Computed properties of Nb5CN4 (P-6m2)

The starting structure is that of NbN (P-6m2), with 1/5 of the N replaced by C in one ordered arrangement.

We optimised the atoms and lattice with plane-wave PBEsol in VASP, keeping the symmetry. For comparison we relaxed it with the machine-learned potential MACE-MPA-0.

Computing times, on virtual CPUs of a shared server
Method | k-points | One run
PBEsol (VASP) | 12×12×2 | 2.9 min on 2 CPUs
MS2 (VASP) | 12×12×2 | 5.8 min on 6 CPUs
MACE-MPA-0 | n/a | under 1 s on 1 CPU
One run is the wall time to compute the 10-atom cell from scratch, at fixed geometry with those k-points, plus any analysis of its bands, orbitals and charges, which differs between methods.

The density of states is a broadened average over interpolated bands, and can be 20% or more from the value at the Fermi level itself. The formation energy's elemental references include diamond-cubic C. The k-mesh alone can make changes of about 3% in the density of states, so its trend here is hardly resolved.

The crystal is hexagonal (P-6m2). Its primitive cell in extended XYZ format, in Å:
10
Lattice="2.9517 0 0 -1.4759 2.5563 0 0 0 14.2522" pbc="T T T"
C 0 0 0
N 0 0 2.889
N 0 0 5.708
N 0 0 8.544
N 0 0 11.363
Nb 0 1.704 1.416
Nb 0 1.704 4.277
Nb 0 1.704 7.126
Nb 0 1.704 9.975
Nb 0 1.704 12.836

Formation energy (eV/atom): PBEsol gives −1.167, MACE-MPA-0 gives −0.876
Volume per atom (Å³): PBEsol gives 10.75, MACE-MPA-0 gives 11.08
Bulk modulus (GPa): MACE-MPA-0 gives 360
Density of states at E_F (states/eV per atom): PBEsol gives 0.30

It has no band gap in PBEsol, and the states at the Fermi level are mainly Nb d.

At 0 K, MACE-MPA-0 finds no imaginary vibration in a supercell of 40 atoms.